Relaxed structures: PtBi

The amount of Sn in PtBi was varied, by putting it in place of one Bi atom in cells of 32, 16 and 8 atoms. In each cell the atoms and the lattice relaxed.

Sn substituting for Bi in PtBi (P63/mmc), 6.25% Sn, relaxed in PBEsol (VASP):
{"group": "P-6m2", "cell": {"a": 8.694, "c": 10.969}, "sites": [["Bi", "1b", 0, 0, 0.5], ["Bi", "2i", "2/3", "1/3", 0.2464], ["Bi", "3j", 0.0001, 0.5001, 0], ["Bi", "3k", 0.5007, 0.0015, 0.5], ["Bi", "6n", 0.1664, 0.3327, 0.2502], ["Pt", "2h", "1/3", "2/3", 0.1255], ["Pt", "2h", "1/3", "2/3", 0.3756], ["Pt", "6n", 0.3218, 0.1609, 0.1234], ["Pt", "6n", 0.3355, 0.1677, 0.3741], ["Sn", "1a", 0, 0, 0]]}

Sn substituting for Bi in PtBi (P63/mmc), 12.5% Sn, relaxed in PBEsol (VASP):
{"group": "Fmm2", "cell": {"a": 8.665, "b": 10.978, "c": 15.004}, "sites": [["Bi", "4a", 0, 0, 0.4587], ["Bi", "8b", 0.25, 0.25, 0.0414], ["Bi", "8c", 0, 0.2445, 0.2919], ["Bi", "8d", 0.2479, 0, 0.7087], ["Pt", "8c", 0, 0.1226, 0.1188], ["Pt", "8c", 0, 0.1268, 0.6263], ["Pt", "16e", 0.2387, 0.1244, 0.8774], ["Sn", "4a", 0, 0, 0.9576]]}

Sn substituting for Bi in PtBi (P63/mmc), 25% Sn, relaxed in PBEsol (VASP):
8
Lattice="4.3038 0 0 -2.1519 3.7272 0 0 0 10.9724" pbc="T T T"
Pt 0 0 0.04
Sn 0 2.485 1.372
Pt 0 0 2.703
Bi 2.152 1.242 4.08
Pt 0 0 5.467
Bi 0 2.485 6.858
Pt 0 0 8.248
Bi 2.152 1.242 9.635
